Relaxed structures: Sn4Ge2S3Te3

In Sn4Ge2S3Te3, every Ge atom was replaced by Cd or Pb. Each began in the structure of Sn4Ge2S3Te3, and the atoms and the lattice relaxed within its symmetry.

Sn4Ge2S3Te3 (P2/m), unstable to distortion according to a learned potential, relaxed in vdW-DF2 (VASP):
{"group": "P2/m", "cell": {"a": 7.766, "b": 4.399, "c": 11.0, "beta": 90.35}, "sites": [["Ge", "1c", 0, 0, 0.5], ["Ge", "1h", 0.5, 0.5, 0.5], ["S", "1a", 0, 0, 0], ["S", "2m", 0.3357, 0, 0.3504], ["Sn", "2m", 0.3846, 0, 0.8026], ["Sn", "2n", 0.1424, 0.5, 0.1518], ["Te", "1e", 0.5, 0.5, 0], ["Te", "2n", 0.1665, 0.5, 0.6536]]}

Sn4Cd2S3Te3 (P2/m), unstable to distortion according to a learned potential, relaxed in PBEsol (GPAW):
{"group": "P2/m", "cell": {"a": 7.27, "b": 4.224, "c": 10.315, "beta": 90.14}, "sites": [["Cd", "1c", 0, 0, 0.5], ["Cd", "1h", 0.5, 0.5, 0.5], ["S", "1a", 0, 0, 0], ["S", "2m", 0.3363, 0, 0.6799], ["Sn", "2m", 0.3464, 0, 0.1773], ["Sn", "2n", 0.1588, 0.5, 0.8347], ["Te", "1e", 0.5, 0.5, 0], ["Te", "2n", 0.1769, 0.5, 0.3589]]}

Sn4Cd2S3Te3 (P2/m), unstable to distortion according to a learned potential, relaxed in vdW-DF2 (VASP):
{"group": "P2/m", "cell": {"a": 7.69, "b": 4.464, "c": 11.114, "beta": 90.38}, "sites": [["Cd", "1c", 0, 0, 0.5], ["Cd", "1h", 0.5, 0.5, 0.5], ["S", "1a", 0, 0, 0], ["S", "2m", 0.326, 0, 0.6903], ["Sn", "2m", 0.3722, 0, 0.1851], ["Sn", "2n", 0.1499, 0.5, 0.845], ["Te", "1e", 0.5, 0.5, 0], ["Te", "2n", 0.1828, 0.5, 0.3641]]}

Sn4Pb2S3Te3 (P2/m), unstable to distortion according to a learned potential, relaxed in PBEsol (GPAW):
{"group": "P2/m", "cell": {"a": 7.519, "b": 4.265, "c": 10.677, "beta": 90.35}, "sites": [["Pb", "1c", 0, 0, 0.5], ["Pb", "1h", 0.5, 0.5, 0.5], ["S", "1a", 0, 0, 0], ["S", "2m", 0.3291, 0, 0.3314], ["Sn", "2m", 0.3794, 0, 0.8155], ["Sn", "2n", 0.1491, 0.5, 0.1474], ["Te", "1e", 0.5, 0.5, 0], ["Te", "2n", 0.1682, 0.5, 0.6756]]}

Sn4Pb2S3Te3 (P2/m), unstable to distortion according to a learned potential, relaxed in vdW-DF2 (VASP):
{"group": "P2/m", "cell": {"a": 7.985, "b": 4.517, "c": 11.285, "beta": 90.12}, "sites": [["Pb", "1c", 0, 0, 0.5], ["Pb", "1h", 0.5, 0.5, 0.5], ["S", "1a", 0, 0, 0], ["S", "2m", 0.3344, 0, 0.3385], ["Sn", "2m", 0.3915, 0, 0.8094], ["Sn", "2n", 0.141, 0.5, 0.1421], ["Te", "1e", 0.5, 0.5, 0], ["Te", "2n", 0.1671, 0.5, 0.6746]]}

Sn4Cd2S3Te3 (P2/m), held on the lattice of Sn4Ge2S3Te3, relaxed in r2SCAN (VASP):
{"group": "P2/m", "cell": {"a": 7.387, "b": 4.197, "c": 10.583, "beta": 90.77}, "sites": [["Cd", "1c", 0, 0, 0.5], ["Cd", "1h", 0.5, 0.5, 0.5], ["S", "1a", 0, 0, 0], ["S", "2m", 0.3408, 0, 0.3225], ["Sn", "2m", 0.3635, 0, 0.8149], ["Sn", "2n", 0.1529, 0.5, 0.1582], ["Te", "1e", 0.5, 0.5, 0], ["Te", "2n", 0.177, 0.5, 0.6419]]}

Sn4Cd2S3Te3 (P2/m), held on the lattice of Sn4Ge2S3Te3, relaxed in PBEsol (GPAW):
{"group": "P2/m", "cell": {"a": 7.258, "b": 4.131, "c": 10.419, "beta": 90.58}, "sites": [["Cd", "1c", 0, 0, 0.5], ["Cd", "1h", 0.5, 0.5, 0.5], ["S", "1a", 0, 0, 0], ["S", "2m", 0.3435, 0, 0.3216], ["Sn", "2m", 0.3454, 0, 0.8221], ["Sn", "2n", 0.1595, 0.5, 0.1654], ["Te", "1e", 0.5, 0.5, 0], ["Te", "2n", 0.1761, 0.5, 0.6416]]}

Sn4Cd2S3Te3 (P2/m), held on the lattice of Sn4Ge2S3Te3, relaxed in vdW-DF2 (VASP):
{"group": "P2/m", "cell": {"a": 7.763, "b": 4.401, "c": 10.999, "beta": 90.38}, "sites": [["Cd", "1c", 0, 0, 0.5], ["Cd", "1h", 0.5, 0.5, 0.5], ["S", "1a", 0, 0, 0], ["S", "2m", 0.3358, 0, 0.3161], ["Sn", "2m", 0.3701, 0, 0.8136], ["Sn", "2n", 0.1521, 0.5, 0.1564], ["Te", "1e", 0.5, 0.5, 0], ["Te", "2n", 0.1809, 0.5, 0.6373]]}
